Relaxed structures: KLiS

In KLiS, one S atom in 8 was replaced by Cl, Br or Bi. All runs used one cell of 24 atoms, in which the atoms and the lattice relaxed.

KLiS (P63/mmc), relaxed in r2SCAN:
{"group": "P6_3/mmc", "cell": {"a": 4.195, "c": 8.953}, "sites": [["K", "2a", 0, 0, 0], ["Li", "2c", "1/3", "2/3", 0.25], ["S", "2d", "1/3", "2/3", 0.75]]}

KLiS (P63/mmc), relaxed in r2SCAN+D4:
{"group": "P6_3/mmc", "cell": {"a": 4.184, "c": 8.9}, "sites": [["K", "2a", 0, 0, 0], ["Li", "2c", "1/3", "2/3", 0.25], ["S", "2d", "1/3", "2/3", 0.75]]}

Cl substituting for S in KLiS (P63/mmc), 1 in 8, spin-polarized, relaxed in r2SCAN:
{"group": "P-6m2", "cell": {"a": 8.388, "c": 9.393}, "sites": [["Cl", "1b", 0, 0, 0.5], ["K", "2h", "1/3", "2/3", 0.2411], ["K", "6n", 0.3403, 0.1701, 0.2416], ["Li", "1a", 0, 0, 0], ["Li", "1f", "2/3", "1/3", 0.5], ["Li", "3j", 0.0017, 0.5008, 0], ["Li", "3k", 0.178, 0.356, 0.5], ["S", "1e", "2/3", "1/3", 0], ["S", "3j", 0.1666, 0.3332, 0], ["S", "3k", 0.5011, 0.0023, 0.5]]}

Cl substituting for S in KLiS (P63/mmc), 1 in 8, spin-polarized, relaxed in PBEsol:
{"group": "P-6m2", "cell": {"a": 8.334, "c": 9.283}, "sites": [["Cl", "1b", 0, 0, 0.5], ["K", "2h", "1/3", "2/3", 0.2417], ["K", "6n", 0.3408, 0.1704, 0.2414], ["Li", "1a", 0, 0, 0], ["Li", "1f", "2/3", "1/3", 0.5], ["Li", "3j", 0.0019, 0.5009, 0], ["Li", "3k", 0.1771, 0.3543, 0.5], ["S", "1e", "2/3", "1/3", 0], ["S", "3j", 0.1666, 0.3331, 0], ["S", "3k", 0.5012, 0.0024, 0.5]]}

Cl substituting for S in KLiS (P63/mmc), 1 in 8, spin-polarized, relaxed in r2SCAN+D4:
{"group": "P-6m2", "cell": {"a": 8.364, "c": 9.337}, "sites": [["Cl", "1b", 0, 0, 0.5], ["K", "2h", "1/3", "2/3", 0.2416], ["K", "6n", 0.3402, 0.1701, 0.2418], ["Li", "1a", 0, 0, 0], ["Li", "1f", "2/3", "1/3", 0.5], ["Li", "3j", 0.0017, 0.5009, 0], ["Li", "3k", 0.1777, 0.3553, 0.5], ["S", "1e", "2/3", "1/3", 0], ["S", "3j", 0.1666, 0.3333, 0], ["S", "3k", 0.5011, 0.0022, 0.5]]}

Br substituting for S in KLiS (P63/mmc), 1 in 8, spin-polarized, relaxed in r2SCAN:
{"group": "P-6m2", "cell": {"a": 8.433, "c": 9.433}, "sites": [["Br", "1b", 0, 0, 0.5], ["K", "2h", "1/3", "2/3", 0.237], ["K", "6n", 0.3415, 0.1708, 0.2408], ["Li", "1a", 0, 0, 0], ["Li", "1f", "2/3", "1/3", 0.5], ["Li", "3j", 0.0012, 0.5006, 0], ["Li", "3k", 0.1838, 0.3676, 0.5], ["S", "1e", "2/3", "1/3", 0], ["S", "3j", 0.1668, 0.3336, 0], ["S", "3k", 0.5016, 0.0033, 0.5]]}

Br substituting for S in KLiS (P63/mmc), 1 in 8, spin-polarized, relaxed in PBEsol:
{"group": "P-6m2", "cell": {"a": 8.374, "c": 9.314}, "sites": [["Br", "1b", 0, 0, 0.5], ["K", "2h", "1/3", "2/3", 0.2375], ["K", "6n", 0.3421, 0.171, 0.2408], ["Li", "1a", 0, 0, 0], ["Li", "1f", "2/3", "1/3", 0.5], ["Li", "3j", 0.0012, 0.5006, 0], ["Li", "3k", 0.1831, 0.3663, 0.5], ["S", "1e", "2/3", "1/3", 0], ["S", "3j", 0.1667, 0.3334, 0], ["S", "3k", 0.5018, 0.0036, 0.5]]}

Br substituting for S in KLiS (P63/mmc), 1 in 8, spin-polarized, relaxed in r2SCAN+D4:
{"group": "P-6m2", "cell": {"a": 8.405, "c": 9.369}, "sites": [["Br", "1b", 0, 0, 0.5], ["K", "2h", "1/3", "2/3", 0.2378], ["K", "6n", 0.3417, 0.1709, 0.241], ["Li", "1a", 0, 0, 0], ["Li", "1f", "2/3", "1/3", 0.5], ["Li", "3j", 0.0012, 0.5006, 0], ["Li", "3k", 0.1834, 0.3667, 0.5], ["S", "1e", "2/3", "1/3", 0], ["S", "3j", 0.1667, 0.3334, 0], ["S", "3k", 0.5016, 0.0032, 0.5]]}

Bi substituting for S in KLiS (P63/mmc), 1 in 8, spin-polarized, relaxed in r2SCAN:
{"group": "P-6m2", "cell": {"a": 8.533, "c": 9.257}, "sites": [["Bi", "1b", 0, 0, 0.5], ["K", "2h", "1/3", "2/3", 0.2376], ["K", "6n", 0.3422, 0.1711, 0.2412], ["Li", "1a", 0, 0, 0], ["Li", "1f", "2/3", "1/3", 0.5], ["Li", "3j", 0.0016, 0.5008, 0], ["Li", "3k", 0.1874, 0.3748, 0.5], ["S", "1e", "2/3", "1/3", 0], ["S", "3j", 0.1684, 0.3367, 0], ["S", "3k", 0.502, 0.0041, 0.5]]}

Bi substituting for S in KLiS (P63/mmc), 1 in 8, spin-polarized, relaxed in PBEsol:
{"group": "P-6m2", "cell": {"a": 8.463, "c": 9.18}, "sites": [["Bi", "1b", 0, 0, 0.5], ["K", "2h", "1/3", "2/3", 0.2365], ["K", "6n", 0.3417, 0.1709, 0.241], ["Li", "1a", 0, 0, 0], ["Li", "1f", "2/3", "1/3", 0.5], ["Li", "3j", 0.0011, 0.5006, 0], ["Li", "3k", 0.1877, 0.3754, 0.5], ["S", "1e", "2/3", "1/3", 0], ["S", "3j", 0.1684, 0.3368, 0], ["S", "3k", 0.5027, 0.0053, 0.5]]}

Bi substituting for S in KLiS (P63/mmc), 1 in 8, spin-polarized, relaxed in r2SCAN+D4:
{"group": "P-6m2", "cell": {"a": 8.511, "c": 9.201}, "sites": [["Bi", "1b", 0, 0, 0.5], ["K", "2h", "1/3", "2/3", 0.2381], ["K", "6n", 0.3424, 0.1712, 0.241], ["Li", "1a", 0, 0, 0], ["Li", "1f", "2/3", "1/3", 0.5], ["Li", "3j", 0.0017, 0.5009, 0], ["Li", "3k", 0.1872, 0.3745, 0.5], ["S", "1e", "2/3", "1/3", 0], ["S", "3j", 0.1683, 0.3367, 0], ["S", "3k", 0.5021, 0.0042, 0.5]]}
